BiVCl6 (R-3)

This crystal was modelled from BiCrF6 (R-3) by replacing Cr by V, then replacing F by Cl.

VASP relaxed the cell in r2SCAN, with PBE PAW potentials (Cl, V_sv, Bi_d), a 520 eV cutoff, Gaussian smearing of 0.1 eV. That geometry also served for the hybrid HSE06 (VASP) and PBEsol+SOC (VASP). A copy was also relaxed with PBEsol (VASP).

Computing times, on virtual CPUs of a shared Intel Xeon server
Method | k-points | One run
r2SCAN (VASP) | 6×6×6 | not given
r2SCAN (GPAW) | 6×6×6 | 5.1 min on 8 CPUs
PBEsol (VASP) | 6×6×6 | not given
PBEsol+SOC (VASP) | 6×6×6 | not given
LAK (VASP) | 6×6×6 | not given
TASK (VASP) | 6×6×6 | not given
HSE06 (VASP) | 6×6×6 | not given
PBEsol+DMFT (w2dynamics) | 8×8×8 | not given
One run is the wall time to compute the 8-atom cell from scratch, at fixed geometry with those k-points, plus any analysis of its bands, orbitals and charges, which differs between methods. HSE06 (VASP) takes its exact exchange from every second k-point along each axis. DMFT's k-points and times are for primitive cells, which can have fewer atoms, and one run covers its bands and all the iterations of its loop.

The density of states is a broadened average over interpolated bands, and can be 20% or more from the value at the Fermi level itself. The spins were started parallel, and another order may lie lower.

Trigonal, R-3 (No. 148, hexagonal axes), with a = 6.333 Å, c = 17.331 Å
Cl 18f (0.0316, 0.3476, 0.2447)
V 3b (0, 0, 1/2)
Bi 3a (0, 0, 0)

Property | r2SCAN | HSE06 | PBEsol | PBEsol+SOC
Band gap (eV) | 0.72 | 2.57 | 0.00 | 0.00
Formation energy (eV/atom) | −1.324 | n/a | −1.099 | n/a
Spin moment per atom (μB) | 0.25 | 0.25 | 0.25 | 0.25
Volume per atom (Å³) | 25.08 | n/a | 24.10 | n/a
Density of states at E_F (states/eV per atom) | n/a | n/a | 0.69 | 0.71

In r2SCAN the valence edge is mainly V d; the conduction edge is mainly V d. Dynamical mean-field theory (PBEsol+DMFT in w2dynamics; U = 5.8 eV and J = 0.64 eV on V d; a static U of 4 eV on Cl p) describes the paramagnet at 600 K. Such results depend on U and J, and a gap is typically 0.6 eV off. The paramagnet is an insulator, whose states are 79% V d just below the gap and 87% just above. It has a gap of about 0.6 eV and unscreened d moments of up to 2.0 μB.